Relaxed structures: CuInSSe

In CuInSSe, one In atom in 7 was replaced by Sn or Pb. All runs used one cell of 28 atoms, in which the atoms and the lattice relaxed.

Sn substituting for In in CuInSSe (R3m), 1 in 7, relaxed in PBE (GPAW):
{"group": "R3", "cell": {"a": 10.63, "c": 20.367}, "sites": [["Cu", "3a", 0, 0, 0.5219], ["Cu", "9b", 0.0494, 0.8093, 0.183], ["Cu", "9b", 0.1435, 0.4298, 0.515], ["In", "9b", 0.0472, 0.8067, 0.6556], ["In", "9b", 0.146, 0.427, 0.9864], ["S", "3a", 0, 0, 0.8427], ["S", "9b", 0.0493, 0.8106, 0.5351], ["S", "9b", 0.1437, 0.4281, 0.8659], ["Se", "3a", 0, 0, 0.3828], ["Se", "9b", 0.049, 0.8063, 0.0535], ["Se", "9b", 0.1391, 0.4251, 0.3824], ["Sn", "3a", 0, 0, 0.972]]}

Pb substituting for In in CuInSSe (R3m), 1 in 7, relaxed in PBE (GPAW):
{"group": "R3", "cell": {"a": 10.633, "c": 20.547}, "sites": [["Cu", "3a", 0, 0, 0.4757], ["Cu", "9b", 0.0466, 0.2355, 0.1522], ["Cu", "9b", 0.1427, 0.7166, 0.4823], ["In", "9b", 0.0522, 0.2394, 0.6811], ["In", "9b", 0.139, 0.712, 0.0109], ["Pb", "3a", 0, 0, 0.026], ["S", "3a", 0, 0, 0.1611], ["S", "9b", 0.0494, 0.239, 0.8009], ["S", "9b", 0.1444, 0.7168, 0.1307], ["Se", "3a", 0, 0, 0.6192], ["Se", "9b", 0.0455, 0.2418, 0.2855], ["Se", "9b", 0.1339, 0.7179, 0.6123]]}
